Relaxed structures: Si

Biaxial strain was applied to pure Si in the (001) plane. Positive strain is tensile. The atoms and the rest of the lattice relaxed, so that the only stress is the imposed one.

Si (C2/m), +1.5% biaxial strain in the (001) plane, relaxed in r2SCAN (VASP):
{"group": "C2/m", "cell": {"a": 14.035, "b": 3.906, "c": 6.276, "beta": 96.86}, "sites": [["Si", "4i", 0.0567, 0, 0.3752], ["Si", "4i", 0.0598, 0.5, 0.1534], ["Si", "4i", 0.2136, 0, 0.5567], ["Si", "4i", 0.2265, 0.5, 0.0835]]}

Si (C2/m), +1.5% biaxial strain in the (001) plane, relaxed in PBEsol (Quantum ESPRESSO):
{"group": "C2/m", "cell": {"a": 13.997, "b": 3.901, "c": 6.259, "beta": 96.8}, "sites": [["Si", "4i", 0.0564, 0, 0.3743], ["Si", "4i", 0.0599, 0.5, 0.1533], ["Si", "4i", 0.2133, 0, 0.5561], ["Si", "4i", 0.2264, 0.5, 0.0834]]}

Si (C2/m), +3% biaxial strain in the (001) plane, relaxed in r2SCAN (VASP):
{"group": "C2/m", "cell": {"a": 14.243, "b": 3.963, "c": 6.223, "beta": 96.95}, "sites": [["Si", "4i", 0.0577, 0, 0.3763], ["Si", "4i", 0.0606, 0.5, 0.1533], ["Si", "4i", 0.2142, 0, 0.5561], ["Si", "4i", 0.226, 0.5, 0.0815]]}

Si (C2/m), +3% biaxial strain in the (001) plane, relaxed in PBEsol (Quantum ESPRESSO):
{"group": "C2/m", "cell": {"a": 14.204, "b": 3.958, "c": 6.194, "beta": 96.85}, "sites": [["Si", "4i", 0.0575, 0, 0.3753], ["Si", "4i", 0.0607, 0.5, 0.1532], ["Si", "4i", 0.214, 0, 0.5552], ["Si", "4i", 0.2257, 0.5, 0.081]]}

Si (C2/m), +4.5% biaxial strain in the (001) plane, relaxed in r2SCAN (VASP):
{"group": "C2/m", "cell": {"a": 14.45, "b": 4.021, "c": 6.172, "beta": 97.05}, "sites": [["Si", "4i", 0.0586, 0, 0.3773], ["Si", "4i", 0.0614, 0.5, 0.1531], ["Si", "4i", 0.2148, 0, 0.5554], ["Si", "4i", 0.2256, 0.5, 0.0796]]}

Si (C2/m), +4.5% biaxial strain in the (001) plane, relaxed in PBEsol (Quantum ESPRESSO):
{"group": "C2/m", "cell": {"a": 14.411, "b": 4.016, "c": 6.131, "beta": 96.93}, "sites": [["Si", "4i", 0.0585, 0, 0.3763], ["Si", "4i", 0.0616, 0.5, 0.1529], ["Si", "4i", 0.2147, 0, 0.5542], ["Si", "4i", 0.2252, 0.5, 0.0785]]}

Si (C2/m), +4.5% biaxial strain in the (001) plane, other dimensions held, relaxed in r2SCAN (VASP):
{"group": "C2/m", "cell": {"a": 14.45, "b": 4.021, "c": 6.334, "beta": 97.08}, "sites": [["Si", "4i", 0.0582, 0, 0.3771], ["Si", "4i", 0.0609, 0.5, 0.1541], ["Si", "4i", 0.2147, 0, 0.556], ["Si", "4i", 0.2265, 0.5, 0.0828]]}

Si (C2/m), +4.5% biaxial strain in the (001) plane, other dimensions held, relaxed in PBEsol (Quantum ESPRESSO):
{"group": "C2/m", "cell": {"a": 14.411, "b": 4.016, "c": 6.324, "beta": 97.03}, "sites": [["Si", "4i", 0.058, 0, 0.3763], ["Si", "4i", 0.061, 0.5, 0.1541], ["Si", "4i", 0.2146, 0, 0.5554], ["Si", "4i", 0.2263, 0.5, 0.0827]]}
